Relaxed structures: Nb2W2Mo3

Films of Nb2W2Mo3 with (001) faces were cut to different thicknesses. Each has the bulk's composition, and bare surfaces. Indices refer to the conventional cell of the ordered crystal (C2/m). The in-plane lattice was held at the bulk's, and all atoms relaxed.

The (001) surface of Nb2W2Mo3 (C2/m), 7.0 Å film, relaxed in r2SCAN:
7
Lattice="3.1902 0 0 -1.5951 5.0561 0 0 0 19.0583" pbc="T T F"
Mo 0 1.81 6.65
W 1.595 0.057 7.505
Nb 1.595 2.988 8.45
Mo 0 1.002 9.529
Nb 0 4.072 10.608
W 1.595 1.947 11.553
Mo 0 0.194 12.408

The (001) surface of Nb2W2Mo3 (C2/m), 7.0 Å film, relaxed in PBEsol:
7
Lattice="3.1687 0 0 -1.5843 5.0236 0 0 0 19.0583" pbc="T T F"
Mo 0 1.815 6.681
W 1.584 0.048 7.513
Nb 1.584 2.977 8.464
Mo 0 0.996 9.529
Nb 0 4.038 10.594
W 1.584 1.944 11.545
Mo 0 0.177 12.378

The (001) surface of Nb2W2Mo3 (C2/m), 14.1 Å film, relaxed in r2SCAN:
14
Lattice="3.1902 0 0 -1.5951 5.0561 0 0 0 26.0836" pbc="T T F"
Mo 0 1.786 6.622
W 1.595 0.043 7.483
Nb 1.595 2.976 8.429
Mo 0 1.007 9.531
Nb 0 4.07 10.528
W 1.595 2.012 11.557
Mo 0 0.003 12.565
Mo 0 3.004 13.519
W 1.595 0.995 14.527
Nb 1.595 3.993 15.556
Mo 0 1.999 16.553
Nb 1.595 0.031 17.655
W 1.595 2.963 18.601
Mo 0 1.22 19.461

The (001) surface of Nb2W2Mo3 (C2/m), 14.1 Å film, relaxed in PBEsol:
14
Lattice="3.1687 0 0 -1.5843 5.0236 0 0 0 26.0836" pbc="T T F"
Mo 0 1.801 6.677
W 1.584 0.04 7.518
Nb 1.584 2.966 8.47
Mo 0 1 9.552
Nb 0 4.04 10.546
W 1.584 2 11.566
Mo 0 0.001 12.564
Mo 0 2.987 13.52
W 1.584 0.987 14.517
Nb 1.584 3.971 15.537
Mo 0 1.987 16.532
Nb 1.584 0.022 17.614
W 1.584 2.947 18.566
Mo 0 1.186 19.407

The (001) surface of Nb2W2Mo3 (C2/m), 21.1 Å film, relaxed in r2SCAN:
21
Lattice="3.1902 0 0 -1.5951 5.0561 0 0 0 33.1088" pbc="T T F"
Mo 0 1.789 6.601
W 1.595 0.047 7.467
Nb 1.595 2.979 8.403
Mo 0 1.007 9.51
Nb 0 4.064 10.508
W 1.595 2.007 11.53
Mo 0 0.001 12.54
Mo 0 3.001 13.498
W 1.595 1.001 14.506
Nb 1.595 3.988 15.529
Mo 0 2.004 16.554
Nb 1.595 0.021 17.579
W 1.595 3.007 18.603
Mo 0 1.007 19.611
Mo 0 4.008 20.569
W 1.595 2.002 21.579
Nb 1.595 5.001 22.601
Mo 0 3.002 23.599
Nb 1.595 1.03 24.706
W 1.595 3.962 25.642
Mo 0 2.22 26.508

The (001) surface of Nb2W2Mo3 (C2/m), 21.1 Å film, relaxed in PBEsol:
21
Lattice="3.1687 0 0 -1.5843 5.0236 0 0 0 33.1088" pbc="T T F"
Mo 0 1.796 6.677
W 1.584 0.037 7.523
Nb 1.584 2.962 8.467
Mo 0 0.994 9.554
Nb 0 4.029 10.548
W 1.584 1.99 11.563
Mo 1.584 5.018 12.56
Mo 0 2.98 13.521
W 1.584 0.991 14.522
Nb 1.584 3.964 15.537
Mo 0 1.991 16.554
Nb 1.584 0.019 17.572
W 1.584 2.992 18.587
Mo 0 1.003 19.588
Mo 0 3.989 20.548
W 1.584 1.993 21.546
Nb 1.584 4.978 22.56
Mo 0 2.989 23.555
Nb 1.584 1.02 24.642
W 1.584 3.946 25.586
Mo 0 2.187 26.432
